Relaxed structures: Li3VO4

In Li3VO4 at 3 GPa, every V atom was replaced by P or Sb. Each began in the structure of Li3VO4, and the atoms and the lattice relaxed at 3 GPa within its symmetry.

Li3PO4 (Pmn21), at 3 GPa, relaxed in PBEsol (VASP):
{"group": "Pmn2_1", "cell": {"a": 6.028, "b": 5.165, "c": 4.778}, "sites": [["Li", "2a", 0, 0.1612, 0.4912], ["Li", "4b", 0.2469, 0.328, 0.9926], ["O", "2a", 0, 0.1105, 0.8968], ["O", "2a", 0, 0.821, 0.3242], ["O", "4b", 0.2108, 0.6853, 0.8931], ["P", "2a", 0, 0.8262, 0.0004]]}

Li3SbO4 (Pmn21), at 3 GPa, relaxed in PBEsol (VASP):
{"group": "Pmn2_1", "cell": {"a": 6.391, "b": 5.509, "c": 4.964}, "sites": [["Li", "2a", 0, 0.1822, 0.4916], ["Li", "4b", 0.249, 0.3396, 0.9904], ["O", "2a", 0, 0.1656, 0.8794], ["O", "2a", 0, 0.8345, 0.3803], ["O", "4b", 0.2418, 0.6722, 0.8778], ["Sb", "2a", 0, 0.8391, 0.9965]]}
